IrNi7 (Fm-3m)

The starting structure is a calculated one from the Alexandria database (agm003264682).

How was it computed?
The geometry is from PBEsol (VASP, 450 eV cutoff) under symmetry constraints. Single-point runs followed with r2SCAN (VASP). Values from the machine-learned potential MACE-MPA-0 follow a separate relaxation.

Computing times, on virtual CPUs of a shared AMD EPYC server
Method | k-points | One run
PBEsol (VASP) | 9×9×9 | not given
r2SCAN (VASP) | 9×9×9 | not given
v2-sregTM (VASP) | 9×9×9 | not given
MACE-MPA-0 | n/a | under 1 s on 1 CPU
PBEsol+DMFT (w2dynamics) | 10×10×10 | 10 min on 8 CPUs
One run is the wall time to compute the 8-atom cell from scratch, at fixed geometry with those k-points, plus any analysis of its bands, orbitals and charges, which differs between methods. DMFT's k-points and times are for primitive cells, which can have fewer atoms, and one run covers its bands and all the iterations of its loop.

Bulk IrNi7 was computed with parallel spins. At its relaxed geometry under PBEsol, the lower of two antiparallel starts ends about 15 meV per magnetic atom higher, and no other order was tried. The k-mesh alone can make changes of about 3% in the density of states, so its trend here is hardly resolved.

Where are the atoms?
The crystal is cubic (Fm-3m). Its primitive cell in POSCAR format:
IrNi7
1.0
3.5233 2.4914 2.4914
3.5233 2.4914 -2.4914
0 4.9827 0
Ni Ir
7 1
Direct
0 0 0
0.5 0 0
0.5 0 0.5
0 0.5 0.5
0 0.5 0
0.5 0.5 0
0 0 0.5
0.5 0.5 0.5

What does the calculation predict?
Formation energy (eV/atom): PBEsol gives 0.021, MACE-MPA-0 gives 0.015
Spin moment per atom (μB): PBEsol gives 0.50, r2SCAN gives 0.73
Volume per atom (Å³): PBEsol gives 10.93, MACE-MPA-0 gives 11.46
Bulk modulus (GPa): PBEsol gives 242, MACE-MPA-0 gives 232

It has no band gap in PBEsol, and the states at the Fermi level are mainly Ni d. In Quantum ESPRESSO, PBEsol gives a spin moment per atom of 0.62 μB. Dynamical mean-field theory (PBEsol+DMFT in w2dynamics; U = 8.5 eV and J = 0.93 eV on Ni d) describes the paramagnet at 600 K. Such results depend on U and J. The paramagnet is a Fermi liquid. It has a mass enhancement of 1.9 and no large unscreened d moment.

What is known of its stability?
At 0 K, MACE-MPA-0 finds no imaginary vibration in a supercell of 64 atoms. In PBEsol it is unstable against its elements.